Relaxed structures: Ce2Fe12Co5

One point defect at a time was put into Ce2Fe12Co5: Fe vacancy (9-fold site); Co vacancy (13-fold site); Ce-on-Co antisite (10-fold site). The perfect cell has 38 atoms. Its lattice was held, and the atoms relaxed.

Ce2Fe12Co5 (R-3m), spin-polarized, relaxed in PBEsol (doubtful):
{"group": "R-3m", "cell": {"a": 8.165, "c": 12.4}, "sites": [["Ce", "6c", 0, 0, 0.3433], ["Co", "6c", 0, 0, 0.0925], ["Co", "9d", 0, 0.5, 0.5], ["Fe", "18f", 0, 0.2977, 0], ["Fe", "18h", 0.0039, 0.5019, 0.8402]]}

Ce2Fe12Co5 (R-3m), spin-polarized, relaxed in r2SCAN (doubtful):
{"group": "R-3m", "cell": {"a": 8.485, "c": 12.457}, "sites": [["Ce", "6c", 0, 0, 0.3478], ["Co", "6c", 0, 0, 0.0921], ["Co", "9d", 0, 0.5, 0.5], ["Fe", "18f", 0, 0.2932, 0], ["Fe", "18h", 0.0087, 0.5043, 0.8407]]}

A neutral Fe vacancy (9-fold site) in Ce2Fe12Co5 (R-3m), 38-atom cell, spin-polarized, relaxed in PBEsol (doubtful):
37
Lattice="4.0826 -7.0713 0 4.0826 7.0713 0 0 4.7142 8.2665" pbc="T T T"
Fe 5.23 -5.06 0.026
Fe 1.254 -2.141 0.002
Fe 6.997 -2 0.026
Fe 2.481 -0.016 0.002
Ce 4.128 -2.383 0.105
Co 4.067 7.08 1.152
Fe 4.085 0.033 1.984
Fe 2.071 3.518 1.957
Fe 6.097 3.517 1.984
Co 2.04 1.175 2.069
Co 6.12 1.181 2.069
Co 4.085 4.718 2.069
Fe 4.076 -4.74 2.163
Fe 2.02 -1.166 2.153
Fe 6.143 -1.16 2.163
Co 4.082 2.358 2.963
Ce 4.088 -2.36 4.011
Fe 2.868 0.24 4.138
Fe 1.649 2.352 4.134
Fe 2.871 4.467 4.134
Fe 5.309 4.467 4.138
Fe 5.316 0.255 4.164
Fe 6.519 2.34 4.164
Ce 4.092 7.066 4.23
Co 4.078 2.36 5.249
Fe 6.209 5.844 6.109
Fe 1.977 5.889 6.1
Fe 4.053 9.486 6.1
Co 4.154 0.102 6.212
Co 6.071 3.423 6.212
Co 2.061 3.525 6.209
Fe 2.048 1.176 6.287
Fe 4.088 4.71 6.287
Co 4.094 -2.364 7.11
Ce 4.016 7.11 8.134
Fe 5.682 4.738 8.254
Fe 6.903 6.853 8.254

A neutral Fe vacancy (9-fold site) in Ce2Fe12Co5 (R-3m), 38-atom cell, spin-polarized, relaxed in r2SCAN (doubtful):
37
Lattice="4.2425 -7.3483 0 4.2425 7.3483 0 0 4.8988 8.3045" pbc="T T T"
Fe 5.394 -5.304 0.048
Fe 7.29 -2.019 0.048
Ce 4.303 -2.484 0.124
Co 4.217 7.363 1.133
Fe 4.243 0.082 1.989
Fe 6.293 3.633 1.989
Fe 2.163 3.65 1.955
Fe 2.064 -1.192 2.14
Co 2.118 1.22 2.08
Co 6.352 1.231 2.08
Co 4.245 4.904 2.08
Fe 4.231 -4.965 2.2
Fe 6.415 -1.182 2.2
Co 4.233 2.455 3.012
Ce 4.27 -2.465 3.983
Fe 2.971 0.217 4.155
Fe 5.468 0.349 4.201
Fe 1.837 2.416 4.155
Fe 6.674 2.438 4.201
Fe 3.068 4.55 4.155
Fe 5.54 4.667 4.155
Ce 4.241 7.349 4.268
Co 4.295 2.419 5.312
Fe 1.989 6.041 6.109
Fe 6.431 6.085 6.149
Fe 4.248 9.954 6.109
Co 4.276 0.073 6.224
Co 2.168 3.647 6.221
Co 6.317 3.608 6.224
Fe 2.146 1.231 6.321
Fe 4.25 4.874 6.321
Co 4.25 -2.454 7.134
Ce 4.157 7.398 8.144
Fe 1.282 2.712 8.289
Fe 2.535 4.882 8.289
Fe 5.945 4.918 8.289
Fe 7.198 7.089 8.289

A neutral Co vacancy (13-fold site) in Ce2Fe12Co5 (R-3m), 38-atom cell, spin-polarized, relaxed in PBEsol (doubtful):
{"group": "R3m", "cell": {"a": 8.165, "c": 24.8}, "sites": [["Ce", "3a", 0, 0, 0.1708], ["Ce", "3a", 0, 0, 0.3287], ["Ce", "3a", 0, 0, 0.6726], ["Ce", "3a", 0, 0, 0.8305], ["Co", "3a", 0, 0, 0.0368], ["Co", "3a", 0, 0, 0.4536], ["Co", "3a", 0, 0, 0.5464], ["Co", "9b", 0.0011, 0.5005, 0.7495], ["Co", "9b", 0.0021, 0.5011, 0.2511], ["Fe", "9b", 0.003, 0.5015, 0.0806], ["Fe", "9b", 0.0082, 0.5041, 0.5809], ["Fe", "9b", 0.1671, 0.3342, 0.2534], ["Fe", "9b", 0.1699, 0.3399, 0.7533], ["Fe", "18c", 0.0298, 0.3628, 0.6666], ["Fe", "18c", 0.0355, 0.3686, 0.1668]]}

A neutral Co vacancy (13-fold site) in Ce2Fe12Co5 (R-3m), 38-atom cell, spin-polarized, relaxed in r2SCAN (doubtful):
{"group": "R3m", "cell": {"a": 8.485, "c": 24.914}, "sites": [["Ce", "3a", 0, 0, 0.1729], ["Ce", "3a", 0, 0, 0.3264], ["Ce", "3a", 0, 0, 0.6737], ["Ce", "3a", 0, 0, 0.8262], ["Co", "3a", 0, 0, 0.4543], ["Co", "3a", 0, 0, 0.546], ["Co", "3a", 0, 0, 0.9635], ["Co", "9b", 0.1668, 0.3336, 0.082], ["Co", "9b", 0.1672, 0.3345, 0.5837], ["Fe", "9b", 0.0076, 0.5038, 0.0797], ["Fe", "9b", 0.0119, 0.5059, 0.58], ["Fe", "9b", 0.1708, 0.3417, 0.2529], ["Fe", "9b", 0.171, 0.3419, 0.7524], ["Fe", "18c", 0.0306, 0.3638, 0.6668], ["Fe", "18c", 0.04, 0.373, 0.1663]]}

A neutral Ce-on-Co antisite (10-fold site) in Ce2Fe12Co5 (R-3m), 38-atom cell, spin-polarized, relaxed in PBEsol (doubtful):
{"group": "C2/m", "cell": {"a": 14.143, "b": 8.165, "c": 9.516, "beta": 119.7}, "sites": [["Ce", "2a", 0, 0, 0], ["Ce", "4i", 0.0811, 0.5, 0.2387], ["Ce", "4i", 0.0834, 0, 0.7285], ["Co", "2d", 0, 0.5, 0.5], ["Co", "4e", 0.25, 0.25, 0], ["Co", "4f", 0.25, 0.25, 0.5], ["Co", "4i", 0.2038, 0.5, 0.6093], ["Co", "4i", 0.2175, 0, 0.1147], ["Fe", "4i", 0.1714, 0.5, 0.0141], ["Fe", "4i", 0.1738, 0, 0.514], ["Fe", "8j", 0.0815, 0.2542, 0.4915], ["Fe", "8j", 0.0827, 0.257, 0.9906], ["Fe", "8j", 0.0967, 0.3492, 0.7489], ["Fe", "8j", 0.0978, 0.1571, 0.2591], ["Fe", "8j", 0.2499, 0.2856, 0.2506]]}

A neutral Ce-on-Co antisite (10-fold site) in Ce2Fe12Co5 (R-3m), 38-atom cell, spin-polarized, relaxed in r2SCAN (doubtful):
{"group": "C2/m", "cell": {"a": 14.697, "b": 8.485, "c": 9.642, "beta": 120.54}, "sites": [["Ce", "2d", 0, 0.5, 0.5], ["Ce", "4i", 0.0818, 0, 0.7358], ["Ce", "4i", 0.0832, 0.5, 0.2249], ["Co", "2a", 0, 0, 0], ["Co", "4e", 0.25, 0.25, 0], ["Co", "4f", 0.25, 0.25, 0.5], ["Co", "4i", 0.2037, 0, 0.1131], ["Co", "4i", 0.2198, 0.5, 0.6137], ["Fe", "4i", 0.1746, 0, 0.5172], ["Fe", "4i", 0.1777, 0.5, 0.0166], ["Fe", "8j", 0.0823, 0.2428, 0.9919], ["Fe", "8j", 0.0829, 0.2422, 0.4884], ["Fe", "8j", 0.0956, 0.3448, 0.7621], ["Fe", "8j", 0.0967, 0.1476, 0.248], ["Fe", "8j", 0.2476, 0.2283, 0.7502]]}
